Crystal record: La2As4O8BrCl (I4/mmm)

La2As4O8BrCl was built from LuSb2O4Cl (P4/mmm) by replacing Lu by La, then replacing 50% of the Cl by Br in an ordered pattern, then replacing Sb by As.

The geometry is from r2SCAN (VASP, 520 eV cutoff) under symmetry constraints. Single-point runs followed with the hybrid HSE06 (VASP). Values from PBEsol (VASP) follow a separate relaxation.

Computing times, on virtual CPUs of a shared Intel Xeon server
Method | k-points | One run
r2SCAN (VASP) | 6×6×6 | 2.9 min on 8 CPUs
PBEsol (VASP) | 6×6×6 | 4.7 min on 2 CPUs
LAK (VASP) | 6×6×6 | 5.2 min on 4 CPUs
MS0 (VASP) | 6×6×6 | 4.3 min on 4 CPUs
HSE06 (VASP) | 3×3×3 | 11 min on 16 CPUs
M06-SX (VASP) | 3×3×3 | 10 min on 16 CPUs
One run is the wall time to compute the 16-atom cell from scratch, at fixed geometry with those k-points, plus any analysis of its bands, orbitals and charges, which differs between methods.

A machine-learned potential finds that this structure, once disturbed, distorts and gains at least 273 meV per atom. The formation energy's elemental references include the Br2 molecule.

The crystal is tetragonal (I4/mmm). Its primitive cell in POSCAR format:
La2As4O8BrCl
1.0
-3.7131 3.7131 0
-3.7131 -3.7131 0
3.7131 0 8.8922
O Br Cl As La
8 1 1 4 2
Direct
0.3401 0.8395 0.1796
0.8395 0.3401 0.1796
0.6605 0.1599 0.8204
0.1599 0.6605 0.8204
0.8395 0.8395 0.1796
0.3401 0.3401 0.1796
0.1599 0.1599 0.8204
0.6605 0.6605 0.8204
0.25 0.25 0.5
0.75 0.75 0.5
0.139 0.639 0.278
0.639 0.139 0.278
0.361 0.861 0.722
0.861 0.361 0.722
0 0 0.0001
0.5 0.5 0.9999

Method | Band gap (eV) | Formation energy (eV/atom) | Volume per atom (Å³) | Harmonic-mean electron mass (m_e)
r2SCAN | 0.59 | −1.785 | 15.32 | 0.245
HSE06 | 1.08 | n/a | n/a | n/a
PBEsol | 0.31 | −1.752 | 14.94 | n/a

In r2SCAN the gap is indirect; the valence edge is mainly Br p and O p; the conduction edge is mainly As p. The hybrid M06-SX in the program VASP disagrees on the band gap, giving 1.37 eV.

At 0 K, PBEsol finds a vibration that is very soft or unstable.